Relaxed structures: CaTe

In CaTe, a fraction x of the Ca atoms was replaced by Mg. Every composition used one cell of 8 atoms with 4 of these sites, and the atoms and the lattice relaxed.

CaTe (Fm-3m), relaxed in TM (VASP):
{"group": "Fm-3m", "cell": {"a": 6.331}, "sites": [["Ca", "4a", 0, 0, 0], ["Te", "4b", 0, 0, 0.5]]}

Ca3MgTe4 (Pm-3m), relaxed in TM (VASP):
{"group": "Pm-3m", "cell": {"a": 6.246}, "sites": [["Ca", "3c", 0, 0.5, 0.5], ["Mg", "1a", 0, 0, 0], ["Te", "1b", 0.5, 0.5, 0.5], ["Te", "3d", 0, 0, 0.5]]}

CaMgTe2 (P4/mmm), relaxed in TM (VASP):
{"group": "P4/mmm", "cell": {"a": 4.342, "c": 6.154}, "sites": [["Ca", "1d", 0.5, 0.5, 0.5], ["Mg", "1a", 0, 0, 0], ["Te", "1b", 0, 0, 0.5], ["Te", "1c", 0.5, 0.5, 0]]}

CaMg3Te4 (Pm-3m), relaxed in LDA (Quantum ESPRESSO):
{"group": "Pm-3m", "cell": {"a": 5.958}, "sites": [["Ca", "1b", 0.5, 0.5, 0.5], ["Mg", "3d", 0, 0, 0.5], ["Te", "1a", 0, 0, 0], ["Te", "3c", 0, 0.5, 0.5]]}

CaMg3Te4 (Pm-3m), relaxed in TM (VASP):
{"group": "Pm-3m", "cell": {"a": 6.025}, "sites": [["Ca", "1b", 0.5, 0.5, 0.5], ["Mg", "3d", 0, 0, 0.5], ["Te", "1a", 0, 0, 0], ["Te", "3c", 0, 0.5, 0.5]]}
